Relaxed structures: In9GaSn2

One point defect at a time was put into In9GaSn2: Ga-on-In antisite (site 3 of 4); Sn vacancy; Ga interstitial. The perfect cell has 24 atoms. Its lattice was held, and the atoms relaxed.

In9GaSn2 (P4/mmm), relaxed in PBEsol:
{"group": "P4/mmm", "cell": {"a": 4.914, "c": 12.505}, "sites": [["Ga", "1d", 0.5, 0.5, 0.5], ["In", "1b", 0, 0, 0.5], ["In", "2f", 0, 0.5, 0], ["In", "2g", 0, 0, 0.1682], ["In", "4i", 0, 0.5, 0.3406], ["Sn", "2h", 0.5, 0.5, 0.1727]]}

A neutral Ga-on-In antisite (site 3 of 4) in In9GaSn2 (P4/mmm), 24-atom cell, relaxed in PBEsol:
24
Lattice="-4.9141 4.9141 0 4.9141 4.9141 0 0 -4.9141 -12.5052" pbc="T T T"
In 0 0 -12.491
In -2.457 2.457 -12.488
In 2.457 2.457 -12.488
In 0 4.914 -12.462
Sn 0 -2.514 -10.266
In -2.448 0 -10.342
In 2.448 0 -10.342
Sn 0 2.514 -10.266
Ga 0 4.914 -8.352
In -2.457 2.457 -8.241
In 2.457 2.457 -8.241
In 0 0 -8.135
Ga 0 2.624 -6.335
In -2.294 4.914 -6.31
In 2.294 4.914 -6.31
Ga 0 7.205 -6.335
In 0 0 -4.449
In -2.457 2.457 -4.28
In 2.457 2.457 -4.28
In 0 4.914 -4.128
Sn 0 2.414 -2.16
Sn 0 7.414 -2.16
In -2.511 4.914 -2.106
In 2.511 4.914 -2.106

A neutral Sn vacancy in In9GaSn2 (P4/mmm), 24-atom cell, relaxed in PBEsol:
{"group": "I4mm", "cell": {"a": 6.95, "c": 25.01}, "sites": [["Ga", "2a", 0, 0, 0.504], ["Ga", "2a", 0, 0, 0.9998], ["In", "4b", 0, 0.5, 0.0006], ["In", "4b", 0, 0.5, 0.1659], ["In", "4b", 0, 0.5, 0.334], ["In", "8c", 0.2391, 0.2391, 0.0827], ["In", "8c", 0.2417, 0.2417, 0.2469], ["In", "8c", 0.2469, 0.2469, 0.9207], ["Sn", "2a", 0, 0, 0.3375], ["Sn", "2a", 0, 0, 0.6622], ["Sn", "2a", 0, 0, 0.8307]]}
